Relaxed structures: TaW2Mo2C5

The amount of Mn in TaW2Mo2C5 was varied, by putting it in place of one W atom (site 1 of 2) in cells of 30 and 20 atoms. In each cell the atoms and the lattice relaxed.

TaW2Mo2C5 (P3m1), relaxed in PBEsol:
{"group": "P3m1", "cell": {"a": 2.916, "c": 14.15}, "sites": [["C", "1c", "2/3", "1/3", 0.1023], ["C", "1c", "2/3", "1/3", 0.3007], ["C", "1c", "2/3", "1/3", 0.4981], ["C", "1c", "2/3", "1/3", 0.6937], ["C", "1c", "2/3", "1/3", 0.9051], ["Mo", "1a", 0, 0, 0.4001], ["Mo", "1a", 0, 0, 0.598], ["Ta", "1a", 0, 0, 0.7993], ["W", "1a", 0, 0, 0.0015], ["W", "1a", 0, 0, 0.2013]]}

TaW2Mo2C5 (P3m1), relaxed in r2SCAN+SOC:
{"group": "P3m1", "cell": {"a": 2.933, "c": 14.194}, "sites": [["C", "1c", "2/3", "1/3", 0.1022], ["C", "1c", "2/3", "1/3", 0.3003], ["C", "1c", "2/3", "1/3", 0.498], ["C", "1c", "2/3", "1/3", 0.694], ["C", "1c", "2/3", "1/3", 0.9052], ["Mo", "1a", 0, 0, 0.4], ["Mo", "1a", 0, 0, 0.5982], ["Ta", "1a", 0, 0, 0.7995], ["W", "1a", 0, 0, 0.0014], ["W", "1a", 0, 0, 0.201]]}

Mn substituting for W (site 1 of 2) in TaW2Mo2C5 (P3m1), 16.7% Mn, relaxed in PBEsol:
{"group": "P31m", "cell": {"a": 5.028, "c": 14.076}, "sites": [["C", "3c", 0, 0.3287, 0.0912], ["C", "3c", 0, 0.3298, 0.9012], ["C", "3c", 0, 0.3321, 0.701], ["C", "3c", 0, 0.3323, 0.3048], ["C", "3c", 0, 0.3332, 0.502], ["Mn", "1a", 0, 0, 0.9975], ["Mo", "1a", 0, 0, 0.4014], ["Mo", "1a", 0, 0, 0.6008], ["Mo", "2b", "1/3", "2/3", 0.4014], ["Mo", "2b", "1/3", "2/3", 0.6005], ["Ta", "1a", 0, 0, 0.1975], ["Ta", "2b", "1/3", "2/3", 0.1996], ["W", "1a", 0, 0, 0.8015], ["W", "2b", "1/3", "2/3", 0.8004], ["W", "2b", "1/3", "2/3", 0.9984]]}

Mn substituting for W (site 1 of 2) in TaW2Mo2C5 (P3m1), 16.7% Mn, relaxed in r2SCAN+SOC:
{"group": "P31m", "cell": {"a": 5.057, "c": 14.121}, "sites": [["C", "3c", 0, 0.33, 0.091], ["C", "3c", 0, 0.3308, 0.9012], ["C", "3c", 0, 0.332, 0.7014], ["C", "3c", 0, 0.3322, 0.3046], ["C", "3c", 0, 0.3332, 0.5022], ["Mn", "1a", 0, 0, 0.9975], ["Mo", "1a", 0, 0, 0.4011], ["Mo", "1a", 0, 0, 0.6009], ["Mo", "2b", "1/3", "2/3", 0.4012], ["Mo", "2b", "1/3", "2/3", 0.6006], ["Ta", "1a", 0, 0, 0.197], ["Ta", "2b", "1/3", "2/3", 0.1996], ["W", "1a", 0, 0, 0.8019], ["W", "2b", "1/3", "2/3", 0.8005], ["W", "2b", "1/3", "2/3", 0.9984]]}

Mn substituting for W (site 1 of 2) in TaW2Mo2C5 (P3m1), 25% Mn, relaxed in PBEsol:
20
Lattice="1.4496 -2.5108 0 -2.8992 0 0 0 0 -27.9995" pbc="T T T"
C 0 -1.674 -26.869
Ta 0 0 -25.331
C 0 -1.674 -23.847
Mo 0 0 -22.477
C 0 -1.674 -21.068
Mo 0 0 -19.671
C 0 -1.674 -18.267
W 0 0 -16.853
C 0 -1.674 -15.451
W 0 0 -14.021
C 0 -1.674 -12.654
Ta 0 0 -11.156
C 0 -1.674 -9.651
Mo 0 0 -8.3
C 0 -1.674 -6.87
Mo 0 0 -5.491
C 0 -1.674 -4.068
W 0 0 -2.669
C 0 -1.674 -1.248
Mn 0 0 -0.032

Mn substituting for W (site 1 of 2) in TaW2Mo2C5 (P3m1), 25% Mn, relaxed in r2SCAN+SOC:
20
Lattice="1.458 -2.5253 0 -2.916 0 0 0 0 -28.0913" pbc="T T T"
C 0 -1.684 -26.959
Ta 0 0 -25.412
C 0 -1.684 -23.926
Mo 0 0 -22.551
C 0 -1.684 -21.134
Mo 0 0 -19.733
C 0 -1.684 -18.321
W 0 0 -16.905
C 0 -1.684 -15.501
W 0 0 -14.067
C 0 -1.684 -12.698
Ta 0 0 -11.198
C 0 -1.684 -9.688
Mo 0 0 -8.333
C 0 -1.684 -6.891
Mo 0 0 -5.51
C 0 -1.684 -4.077
W 0 0 -2.677
C 0 -1.684 -1.254
Mn 0 0 -0.033
